Relaxed structures: CoAl

In CoAl, one Co atom in 16 was replaced by Ni or Cu. All runs used one cell of 32 atoms, in which the atoms and the lattice relaxed.

CoAl (Pm-3m), relaxed in HSE03:
{"group": "Pm-3m", "cell": {"a": 2.812}, "sites": [["Al", "1b", 0.5, 0.5, 0.5], ["Co", "1a", 0, 0, 0]]}

Ni substituting for Co in CoAl (Pm-3m), 1 in 16, relaxed in HSE03:
{"group": "Fm-3m", "cell": {"a": 11.263}, "sites": [["Al", "32f", 0.1246, 0.1246, 0.3754], ["Al", "32f", 0.1257, 0.1257, 0.1257], ["Co", "4b", 0, 0, 0.5], ["Co", "8c", 0.25, 0.25, 0.25], ["Co", "24d", 0, 0.25, 0.25], ["Co", "24e", 0, 0, 0.2503], ["Ni", "4a", 0, 0, 0]]}

Cu substituting for Co in CoAl (Pm-3m), 1 in 16, relaxed in r2SCAN:
{"group": "Fm-3m", "cell": {"a": 11.327}, "sites": [["Al", "32f", 0.1243, 0.1243, 0.3757], ["Al", "32f", 0.1264, 0.1264, 0.1264], ["Co", "4b", 0, 0, 0.5], ["Co", "8c", 0.25, 0.25, 0.25], ["Co", "24d", 0, 0.25, 0.25], ["Co", "24e", 0, 0, 0.2505], ["Cu", "4a", 0, 0, 0]]}

Cu substituting for Co in CoAl (Pm-3m), 1 in 16, relaxed in PBEsol:
{"group": "Fm-3m", "cell": {"a": 11.324}, "sites": [["Al", "32f", 0.1243, 0.1243, 0.3757], ["Al", "32f", 0.1266, 0.1266, 0.1266], ["Co", "4b", 0, 0, 0.5], ["Co", "8c", 0.25, 0.25, 0.25], ["Co", "24d", 0, 0.25, 0.25], ["Co", "24e", 0, 0, 0.25], ["Cu", "4a", 0, 0, 0]]}

Cu substituting for Co in CoAl (Pm-3m), 1 in 16, relaxed in HSE06:
{"group": "Fm-3m", "cell": {"a": 11.28}, "sites": [["Al", "32f", 0.124, 0.124, 0.376], ["Al", "32f", 0.1264, 0.1264, 0.1264], ["Co", "4b", 0, 0, 0.5], ["Co", "8c", 0.25, 0.25, 0.25], ["Co", "24d", 0, 0.25, 0.25], ["Co", "24e", 0, 0, 0.2513], ["Cu", "4a", 0, 0, 0]]}

Cu substituting for Co in CoAl (Pm-3m), 1 in 16, relaxed in HSE03:
{"group": "Fm-3m", "cell": {"a": 11.289}, "sites": [["Al", "32f", 0.1241, 0.1241, 0.3759], ["Al", "32f", 0.1265, 0.1265, 0.1265], ["Co", "4b", 0, 0, 0.5], ["Co", "8c", 0.25, 0.25, 0.25], ["Co", "24d", 0, 0.25, 0.25], ["Co", "24e", 0, 0, 0.2512], ["Cu", "4a", 0, 0, 0]]}
